Trigonal Mo2Ni9Ga3 from first principles

The starting structure is that of Mo2Zn9Ga3 (P-3m1), with Zn replaced by Ni.

Method
VASP relaxed the atoms and the lattice in PBE, with PBE PAW potentials (Ni_pv, Ga_d, Mo_pv), a 520 eV cutoff, Gaussian smearing of 0.1 eV and 6×6×3 k-points along the computed cell's own vectors. The spins are collinear and spin–orbit coupling is left out, so no moment has an orbital part. An atom's moment is the part within a sphere round it, so the atoms' moments needn't add up to the cell's.

Computing times, on virtual CPUs of a shared Intel Xeon server
Method | k-points | Work | Runs | Total CPU time
PBE (VASP) | 6×6×3 | 1 cell of 14 atoms, relaxed | 6 | 16 h
A total includes any relaxation, mostly from another method's geometry, and further runs for band edges, spin states, other properties or references, whose cells and meshes can differ.

A machine-learned potential finds that the relaxed structure, once disturbed, distorts and gains about 260 meV per atom or more. The PBE formation energy is against the pure elements, each relaxed by the same method, and has no fitted corrections. In a test on known compounds, such values lay typically 0.05 eV per atom from measured enthalpies, and over 0.18 in one case of ten.

Structure
The crystal is trigonal, P-3m1 (No. 164), with a = 5.132 Å, c = 8.330 Å. These and the sites are of the conventional cell, and the computed one has 14 atoms.

Element | Site | Position | Spin moment in PBE (μB)
Ni | 3e | 0, 1/2, 0 | 0.00
Ni | 6i | 0.3294, 0.1647, 0.2406 | 0.00
Ga | 3f | 0, 1/2, 1/2 | 0.00
Mo | 2d | 1/3, 2/3, 0.2415 | 0.00

Results
Property | Method and value
Net spin moment of the 14-atom cell | PBE gives 0.00 μB
Formation energy | PBE gives 0.137 eV/atom
Volume | PBE gives 13.57 Å³ per atom

In PBE the state given has no atom with a moment of 0.1 μB or more, and no gap or one of under 0.1 eV. Its spins started with sizes of 1.5 μB on Ni. The crystal was first relaxed from a start with parallel spins, and two other patterns of signs were then tried at that geometry. Both ended with much the same moments as the first. An order that wasn't tried may lie lower. The relaxation kept the symmetry of the atoms and their starting spins. Any distortions of under 0.02 Å were then averaged out.

As the formation energy is positive, the crystal is unstable against its elements in this method.